ZrTaSi2 (Pmmm)

This crystal was derived from TiTaSi2 (Pmm2; itself made from TiSi by substitution) by replacing Ti by Zr.

VASP relaxed the cell in PBEsol, with PBE PAW potentials (Si, Zr_sv, Ta_pv), a 500 eV cutoff, Gaussian smearing of 0.1 eV. That geometry also served for SCAN (VASP). A copy was also relaxed with the machine-learned potential MACE-MPA-0.

Computing times, on virtual CPUs of a shared server
Method | k-points | One run
PBEsol (VASP) | 11×10×9 | 2.3 min on 1 CPU
SCAN (VASP) | 11×10×9 | 3.2 min on 2 CPUs
MACE-MPA-0 | n/a | under 1 s on 1 CPU
One run is the wall time to compute the 4-atom cell from scratch, at fixed geometry with those k-points, plus any analysis of its bands, orbitals and charges, which differs between methods.

A machine-learned potential finds that this structure, once disturbed, distorts and gains at least 192 meV per atom. The density of states is a broadened average over interpolated bands, and can be 20% or more from the value at the Fermi level itself. The Fermi velocity is from interpolated bands, which at times puts it 10 to 20% too low.

{"space_group": "Pmmm (No. 47)", "abc_angstrom": [3.708, 3.791, 4.677], "angles": [90, 90, 90], "sites": [["Si", "1g", 0, 0.5, 0.5], ["Si", "1f", 0.5, 0.5, 0], ["Zr", "1d", 0.5, 0, 0.5], ["Ta", "1a", 0, 0, 0]]}

At 0 K, MACE-MPA-0 finds it unstable, with imaginary vibration at the zone centre (down to 107i cm⁻¹).

Property | Method and value
Formation energy (eV/atom) | PBEsol gives −0.433, MACE-MPA-0 gives −0.349
Volume per atom (Å³) | PBEsol gives 16.44, MACE-MPA-0 gives 16.84
Bulk modulus (GPa) | MACE-MPA-0 gives 142
Density of states at E_F (states/eV per atom) | PBEsol gives 0.52, SCAN gives 0.47
Mean Fermi velocity (10⁵ m/s) | PBEsol gives 5.8, SCAN gives 6.3

It has no band gap in PBEsol, and the states at the Fermi level are mainly Ta d and Zr d.